PbHfN2 (P3m1)

This crystal was built from PbTiN2 (P3m1; itself made from InN by substitution) by replacing Ti by Hf.

How was it computed?
PBE+D3(BJ): plane-wave DFT (our DFT code), gave the structure
HSE06: hybrid DFT (VASP), at the PBE+D3(BJ) geometry
PET-MAD-S 1.6+D3(BJ): machine-learned potential, relaxed for itself

Computing times, on virtual CPUs of a shared Intel Xeon (Granite Rapids) server
Method | k-points | One run
PBE+D3(BJ) (our DFT code) | 11×11×4 | 43 s on 1 CPU
r2SCAN+rVV10 (VASP) | 11×11×4 | not given
HSE06 (VASP) | 6×6×2 | not given
PET-MAD-S 1.6+D3(BJ) | n/a | under 1 s on 1 CPU
One run is the wall time to compute the 4-atom cell from scratch, at fixed geometry with those k-points, plus any analysis of its bands, orbitals and charges, which differs between methods.

A machine-learned potential finds that this structure, once disturbed, distorts and gains at least 31 meV per atom. Spin-orbit coupling is left out of the properties listed below, though the crystal holds Pb.

Where are the atoms?
data_PbHfN2
_symmetry_space_group_name_H-M 'P3m1'
_symmetry_Int_Tables_number 156
_cell_length_a 3.494
_cell_length_b 3.494
_cell_length_c 7.336
_cell_angle_alpha 90
_cell_angle_beta 90
_cell_angle_gamma 120
loop_
_atom_site_label
_atom_site_fract_x
_atom_site_fract_y
_atom_site_fract_z
N1 0.3333 0.6667 0.8045
N2 0 0 0.4611
Hf1 0.3333 0.6667 0.5278
Pb1 0 0 0.9666

What does the calculation predict?
Band gap (eV): PBE+D3(BJ) gives 1.03, HSE06 gives 1.75
Formation energy (eV/atom): PBE+D3(BJ) gives −0.596, PET-MAD-S 1.6+D3(BJ) gives −0.800
Volume per atom (Å³): PBE+D3(BJ) gives 19.39, PET-MAD-S 1.6+D3(BJ) gives 19.17
Harmonic-mean electron mass (m_e): PBE+D3(BJ) gives 0.435
Harmonic-mean hole mass (m_e): PBE+D3(BJ) gives 0.72

In PBE+D3(BJ) the gap is indirect; the valence edge is mainly N p; the conduction edge is mainly Hf d. In VASP, PBE+D3(BJ) gives a formation energy of −0.652 eV/atom.

What is known of its stability?
At 0 K, PBE+D3(BJ) finds it unstable against strain.